Relaxed structures: PdNiZn2

Films of PdNiZn2 with (110) faces were cut to different thicknesses. Each has the bulk's composition, and bare surfaces. Indices refer to the conventional cell of the ordered crystal (Pmmm). On the tetragonal axes of the simpler crystal in which Ni and Pd aren't told apart, (110) is of the type {101}. The in-plane lattice was held at the bulk's, and all atoms relaxed.

The (110) surface of PdNiZn2 (Pmmm), 4.3 Å film, relaxed in PBE:
8
Lattice="5.6497 0 0 0 4.3648 0 0 0 15.152" pbc="T T F"
Zn 1.454 0.491 6.302
Zn 4.196 0.491 6.302
Pd 0 2.673 6.627
Ni 2.825 2.673 6.823
Ni 2.825 0.491 8.329
Pd 0 0.491 8.525
Zn 1.454 2.673 8.85
Zn 4.196 2.673 8.85

The (110) surface of PdNiZn2 (Pmmm), 6.5 Å film, relaxed in PBE:
12
Lattice="5.6497 0 0 0 4.3648 0 0 0 17.3041" pbc="T T F"
Zn 1.5 0.584 6.432
Zn 4.15 0.584 6.432
Pd 0 2.773 6.541
Ni 2.825 2.76 6.65
Pd 0 0.654 8.652
Ni 2.825 0.654 8.652
Zn 1.474 2.837 8.652
Zn 4.176 2.837 8.652
Ni 2.825 2.914 10.654
Pd 0 2.9 10.763
Zn 1.5 0.725 10.872
Zn 4.15 0.725 10.872

The (110) surface of PdNiZn2 (Pmmm), 8.6 Å film, relaxed in PBE:
16
Lattice="5.6497 0 0 0 4.3648 0 0 0 19.4561" pbc="T T F"
Zn 1.489 0.747 6.326
Zn 4.16 0.747 6.326
Pd 0 2.934 6.612
Ni 2.825 2.926 6.714
Ni 2.825 0.781 8.504
Pd 0 0.778 8.56
Zn 1.5 2.968 8.769
Zn 4.149 2.968 8.769
Zn 1.5 0.85 10.687
Zn 4.149 0.85 10.687
Pd 0 3.04 10.896
Ni 2.825 3.038 10.953
Ni 2.825 0.893 12.742
Pd 0 0.884 12.844
Zn 1.489 3.072 13.13
Zn 4.16 3.072 13.13
